Computed properties of CdMg3Se2STe (Cm)

This crystal was derived from CdHg3Se3Te (R3m; itself made from HgSe by substitution) by replacing 33.3% of the Se by S in an ordered pattern, then replacing Hg by Mg.

How was it computed?
We optimised the atoms and lattice with plane-wave r2SCAN in our DFT code, keeping the symmetry. For comparison we relaxed it with the hybrid HSE06 (VASP) and PBEsol (our DFT code).

Computing times, on virtual CPUs of a shared AMD EPYC server
Method | k-points | One run
r2SCAN (our DFT code) | 5×5×5 | 91 s on 1 CPU
PBEsol (our DFT code) | 5×5×5 | 67 s on 1 CPU
LAK (VASP) | 5×5×5 | not given
HSE12 (VASP) | 3×3×3 | not given
HSE06 (VASP) | 3×3×3 | not given
One run is the wall time to compute the 8-atom cell from scratch, at fixed geometry with those k-points, plus any analysis of its bands, orbitals and charges, which differs between methods. Semilocal runs correct the energies, forces and stresses of HSE06 (VASP) for a coarse k-mesh, and a single run's time leaves them out.

Spin-orbit coupling is left out of the properties listed below, though the crystal holds Te. The formation energy's elemental references include the S8 molecule. The HSE06 k-mesh is coarse, which can put its gap about 0.1 eV off.

Where are the atoms?
The crystal is monoclinic (Cm). Its primitive cell in POSCAR format:
CdMg3Se2STe
1.0
4.2766 2.4684 3.479
-4.2766 2.4684 3.479
0 -4.9472 3.4864
S Se Cd Te Mg
1 2 1 1 3
Direct
0.2553 0.2553 0.7453
0.2571 0.7454 0.2556
0.7454 0.2571 0.2556
0.0116 0.0116 0.0033
0.7447 0.7447 0.7431
0.4827 0.4827 0.0038
0.0202 0.4829 0.4967
0.4829 0.0202 0.4967

What does the calculation predict?
Property | r2SCAN | HSE06 | PBEsol
Band gap (eV) | 2.14 | 2.50 | 1.56
Formation energy (eV/atom) | −1.217 | −1.165 | −0.988
Volume per atom (Å³) | 27.60 | 27.59 | 27.25
Mean static permittivity | n/a | n/a | 8.2
Bulk modulus (GPa) | n/a | n/a | 47
Harmonic-mean electron mass (m_e) | 0.223 | 0.213 | 0.183

In r2SCAN the valence edge is mainly Te p and Se p. Local-orbital rev-vdW-DF2 in the program CP2K has no result, as it failed a test of convergence.

What is known of its stability?
At 0 K, r2SCAN finds no imaginary vibration at the zone centre.